Relaxed structures: LaIn2Sn

In LaIn2Sn, one In atom in 16 was replaced by Si, Zn or Cd. All runs used one cell of 32 atoms, in which the atoms and the lattice relaxed.

LaIn2Sn (P4/mmm), relaxed in r2SCAN:
{"group": "P4/mmm", "cell": {"a": 4.703, "c": 4.94}, "sites": [["In", "2e", 0, 0.5, 0.5], ["La", "1a", 0, 0, 0], ["Sn", "1c", 0.5, 0.5, 0]]}

LaIn2Sn (P4/mmm), relaxed in PBEsol:
{"group": "P4/mmm", "cell": {"a": 4.632, "c": 4.885}, "sites": [["In", "2e", 0, 0.5, 0.5], ["La", "1a", 0, 0, 0], ["Sn", "1c", 0.5, 0.5, 0]]}

LaIn2Sn (P4/mmm), relaxed in HSE06:
{"group": "P4/mmm", "cell": {"a": 4.684, "c": 4.957}, "sites": [["In", "2e", 0, 0.5, 0.5], ["La", "1a", 0, 0, 0], ["Sn", "1c", 0.5, 0.5, 0]]}

Si substituting for In in LaIn2Sn (P4/mmm), 1 in 16, relaxed in r2SCAN:
{"group": "Fmmm", "cell": {"a": 9.794, "b": 18.67, "c": 18.92}, "sites": [["In", "4b", 0, 0, 0.5], ["In", "8c", 0, 0.25, 0.25], ["In", "8h", 0, 0.2487, 0.5], ["In", "8i", 0, 0, 0.2545], ["In", "16m", 0, 0.1213, 0.126], ["In", "16m", 0, 0.1253, 0.3768], ["La", "16k", 0.25, 0.1254, 0.25], ["La", "16o", 0.241, 0.121, 0], ["Si", "4a", 0, 0, 0], ["Sn", "16j", 0.25, 0.25, 0.1237], ["Sn", "16n", 0.2463, 0, 0.126]]}

Si substituting for In in LaIn2Sn (P4/mmm), 1 in 16, relaxed in PBEsol:
{"group": "Fmmm", "cell": {"a": 9.66, "b": 18.407, "c": 18.664}, "sites": [["In", "4b", 0, 0, 0.5], ["In", "8c", 0, 0.25, 0.25], ["In", "8h", 0, 0.2485, 0.5], ["In", "8i", 0, 0, 0.254], ["In", "16m", 0, 0.1218, 0.1257], ["In", "16m", 0, 0.1248, 0.3766], ["La", "16k", 0.25, 0.1253, 0.25], ["La", "16o", 0.2413, 0.1213, 0], ["Si", "4a", 0, 0, 0], ["Sn", "16j", 0.25, 0.25, 0.1238], ["Sn", "16n", 0.2452, 0, 0.1257]]}

Si substituting for In in LaIn2Sn (P4/mmm), 1 in 16, relaxed in HSE06:
{"group": "Fmmm", "cell": {"a": 9.816, "b": 18.608, "c": 18.84}, "sites": [["In", "4b", 0, 0, 0.5], ["In", "8c", 0, 0.25, 0.25], ["In", "8h", 0, 0.2489, 0.5], ["In", "8i", 0, 0, 0.2546], ["In", "16m", 0, 0.1212, 0.1258], ["In", "16m", 0, 0.1252, 0.3767], ["La", "16k", 0.25, 0.1254, 0.25], ["La", "16o", 0.241, 0.1209, 0], ["Si", "4a", 0, 0, 0], ["Sn", "16j", 0.25, 0.25, 0.1237], ["Sn", "16n", 0.2458, 0, 0.126]]}

Zn substituting for In in LaIn2Sn (P4/mmm), 1 in 16, relaxed in r2SCAN:
{"group": "Fmmm", "cell": {"a": 9.8, "b": 18.796, "c": 18.819}, "sites": [["In", "4b", 0, 0, 0.5], ["In", "8c", 0, 0.25, 0.25], ["In", "8h", 0, 0.2496, 0], ["In", "8i", 0, 0, 0.2526], ["In", "16m", 0, 0.1221, 0.1233], ["In", "16m", 0, 0.1247, 0.3753], ["La", "16k", 0.25, 0.1248, 0.25], ["La", "16o", 0.2492, 0.1245, 0], ["Sn", "16j", 0.25, 0.25, 0.1249], ["Sn", "16n", 0.2419, 0, 0.1239], ["Zn", "4a", 0, 0, 0]]}

Zn substituting for In in LaIn2Sn (P4/mmm), 1 in 16, relaxed in PBEsol:
{"group": "Fmmm", "cell": {"a": 9.682, "b": 18.523, "c": 18.546}, "sites": [["In", "4a", 0, 0, 0], ["In", "8c", 0, 0.25, 0.25], ["In", "8h", 0, 0.2499, 0.5], ["In", "8i", 0, 0, 0.2475], ["In", "16m", 0, 0.1226, 0.3766], ["In", "16m", 0, 0.1245, 0.1246], ["La", "16k", 0.25, 0.1247, 0.25], ["La", "16o", 0.249, 0.1245, 0.5], ["Sn", "16j", 0.25, 0.25, 0.125], ["Sn", "16n", 0.2418, 0, 0.3762], ["Zn", "4b", 0, 0, 0.5]]}

Zn substituting for In in LaIn2Sn (P4/mmm), 1 in 16, relaxed in HSE06:
{"group": "Fmmm", "cell": {"a": 9.819, "b": 18.744, "c": 18.763}, "sites": [["In", "4b", 0, 0, 0.5], ["In", "8c", 0, 0.25, 0.25], ["In", "8h", 0, 0.2496, 0], ["In", "8i", 0, 0, 0.2524], ["In", "16m", 0, 0.1227, 0.1235], ["In", "16m", 0, 0.1246, 0.3753], ["La", "16k", 0.25, 0.1247, 0.25], ["La", "16o", 0.2496, 0.1247, 0], ["Sn", "16j", 0.25, 0.25, 0.125], ["Sn", "16n", 0.2414, 0, 0.1239], ["Zn", "4a", 0, 0, 0]]}

Cd substituting for In in LaIn2Sn (P4/mmm), 1 in 16, relaxed in r2SCAN:
{"group": "Fmmm", "cell": {"a": 9.834, "b": 18.829, "c": 18.849}, "sites": [["Cd", "4b", 0, 0, 0.5], ["In", "4a", 0, 0, 0], ["In", "8c", 0, 0.25, 0.25], ["In", "8h", 0, 0.2491, 0], ["In", "8i", 0, 0, 0.251], ["In", "16m", 0, 0.1239, 0.3761], ["In", "16m", 0, 0.1252, 0.1249], ["La", "16j", 0.25, 0.25, 0.1248], ["La", "16n", 0.2478, 0, 0.1257], ["Sn", "16k", 0.25, 0.1253, 0.25], ["Sn", "16o", 0.2455, 0.1241, 0.5]]}

Cd substituting for In in LaIn2Sn (P4/mmm), 1 in 16, relaxed in PBEsol:
{"group": "Fmmm", "cell": {"a": 9.716, "b": 18.54, "c": 18.578}, "sites": [["Cd", "4b", 0, 0, 0.5], ["In", "4a", 0, 0, 0], ["In", "8c", 0, 0.25, 0.25], ["In", "8h", 0, 0.249, 0], ["In", "8i", 0, 0, 0.2508], ["In", "16m", 0, 0.1239, 0.376], ["In", "16m", 0, 0.1251, 0.1249], ["La", "16j", 0.25, 0.25, 0.1247], ["La", "16n", 0.2481, 0, 0.1257], ["Sn", "16k", 0.25, 0.1253, 0.25], ["Sn", "16o", 0.2455, 0.1241, 0.5]]}

Cd substituting for In in LaIn2Sn (P4/mmm), 1 in 16, relaxed in HSE06:
{"group": "Fmmm", "cell": {"a": 9.851, "b": 18.758, "c": 18.8}, "sites": [["Cd", "4b", 0, 0, 0.5], ["In", "4a", 0, 0, 0], ["In", "8c", 0, 0.25, 0.25], ["In", "8h", 0, 0.2491, 0], ["In", "8i", 0, 0, 0.251], ["In", "16m", 0, 0.1239, 0.3758], ["In", "16m", 0, 0.1252, 0.1249], ["La", "16j", 0.25, 0.25, 0.1247], ["La", "16n", 0.2475, 0, 0.1258], ["Sn", "16k", 0.25, 0.1254, 0.25], ["Sn", "16o", 0.2449, 0.1241, 0.5]]}
